Computed properties of Hf2Mn3Ge (P63/mmc)

The starting structure is a calculated one from the Alexandria database (agm002289637).

How was it computed?
Structure relaxed by PBEsol in a DFT program. Also run on that structure: the hybrid HSE06. Relaxed separately: the machine-learned potential SevenNet-0.

Computing times, on virtual CPUs of a shared Intel Xeon server
Method | k-points | One run
PBEsol | 8×8×4 | 1.9 min on 1 CPU
r2SCAN | 8×8×4 | 98 s on 2 CPUs
HSE06 | 8×8×4 | 3 min on 16 CPUs
HISS | 8×8×4 | 2.4 min on 16 CPUs
SevenNet-0 | n/a | under 1 s on 1 CPU
PBEsol+DMFT (w2dynamics) | 8×8×4 | not given
One run is the wall time to compute the 12-atom cell from scratch, at fixed geometry with those k-points, plus any analysis of its bands, orbitals and charges, which differs between methods. DMFT's k-points and times are for primitive cells, which can have fewer atoms, and one run covers its bands and all the iterations of its loop.

The formation energy's elemental references include antiferromagnetic fcc Mn. HSE06 tends to make a metal's bands too wide and its moments too large, so a GGA is often nearer to measurement. The density of states is a broadened average over interpolated bands, and can be 20% or more from the value at the Fermi level itself. The spins were started parallel, and another order may lie lower.

What does the calculation predict?
Formation energy (eV/atom): PBEsol gives −0.440, SevenNet-0 gives −0.416
Spin moment per atom (μB): PBEsol gives 0.17, HSE06 gives 1.25
Volume per atom (Å³): PBEsol gives 14.04, SevenNet-0 gives 14.83
Density of states within 0.4 eV of E_F (states/eV per atom): PBEsol gives 1.08, HSE06 gives 0.51

It has no band gap in PBEsol, and the states at the Fermi level are mainly Mn d. It has none in HSE06 or HISS either. Dynamical mean-field theory (PBEsol+DMFT in w2dynamics; U = 6 eV and J = 0.76 eV on Mn d) describes the paramagnet at 600 K. Such results depend on U and J. The paramagnet is a Fermi liquid. It has a mass enhancement of 1.9 and unscreened d moments of up to 0.8 μB.

What is known of its stability?
At 0 K, PBEsol finds it unstable against strain, though r2SCAN in a DFT program finds no imaginary vibration at the zone centre.

Where are the atoms?
The crystal is hexagonal (P63/mmc). Its primitive cell in POSCAR format:
Hf2Mn3Ge
1.0
4.9178 0 0
-2.4589 4.2589 0
0 0 8.0439
Mn Ge Hf
6 2 4
Direct
0.8232 0.6463 0.25
0.1768 0.3537 0.75
0.1768 0.8232 0.75
0.8232 0.1768 0.25
0.3537 0.1768 0.25
0.6463 0.8232 0.75
0 0 0
0 0 0.5
0.3333 0.6667 0.0674
0.6667 0.3333 0.9326
0.6667 0.3333 0.5674
0.3333 0.6667 0.4326